Computed properties of RhScBr6 (C2)

This crystal was derived from RhAlCl6 (C2) by replacing Cl by Br, then replacing Al by Sc.

Method
The geometry is from HSE06+D3 (VASP, 450 eV cutoff) under symmetry constraints. Single-point runs followed with r2SCAN (GPAW) and the hybrid LC-ωPBE (VASP). Values from r2SCAN+D3(BJ) (our DFT code) follow a separate relaxation.

Computing times, on virtual CPUs of a shared AMD EPYC server
Method | k-points | One run
HSE06+D3 (VASP) | 2×2×2 | not given
r2SCAN+D3(BJ) (our DFT code) | 5×5×5 | 68 s on 1 CPU
r2SCAN (GPAW) | 5×5×5 | not given
LC-ωPBE (VASP) | 3×3×3 | not given
One run is the wall time to compute the 8-atom cell from scratch, at fixed geometry with those k-points, plus any analysis of its bands, orbitals and charges, which differs between methods. Semilocal runs correct the energies, forces and stresses of HSE06+D3 (VASP) for a coarse k-mesh, and a single run's time leaves them out.

The LC-ωPBE k-mesh misses a band edge, which was reached by a step of 0.09 eV along the r2SCAN+D3(BJ) bands. The formation energy's elemental references include the Br2 molecule. HSE06+D3 (VASP): In tests on layered crystals, this functional mostly had a layer's own lattice within 1%, but put the layers 2 to 3% too far apart. LC-ωPBE is a long-range-corrected hybrid that was made for molecules, and leaves out a solid's screening. LC-ωPBE typically makes a semiconductor's gap 4.5 eV too wide. The HSE06+D3 k-mesh is coarse, which can put its gap about 0.1 eV off.

Properties
Property | Method and value
Band gap (eV) | HSE06+D3 gives 3.03, r2SCAN+D3(BJ) gives 1.79, r2SCAN gives 1.90, LC-ωPBE gives 8.18
Formation energy (eV/atom) | r2SCAN+D3(BJ) gives −1.456
Volume per atom (Å³) | HSE06+D3 gives 29.25, r2SCAN+D3(BJ) gives 28.01
Highest TO phonon at Γ (cm⁻¹) | HSE06+D3 gives 279, r2SCAN+D3(BJ) gives 273

In HSE06+D3 the gap is indirect; the valence edge is mainly Br p and Rh d.

Stability
At 0 K, HSE06+D3 finds no imaginary vibration at the zone centre.

Structure
The crystal is monoclinic, C2 (No. 5), with a = 6.500 Å, b = 11.239 Å, c = 6.736 Å, β = 108.0°. Its sites are Sc 2a (0, 0.0001, 0); Br 4c (0.220, 0.1759, 0.230), 4c (0.235, 0.4859, 0.229), 4c (0.263, 0.8384, 0.228); Rh 2a (0, 0.3334, 0). Sc has 6 Br at 2.64 Å; Rh has 6 Br at 2.49 Å.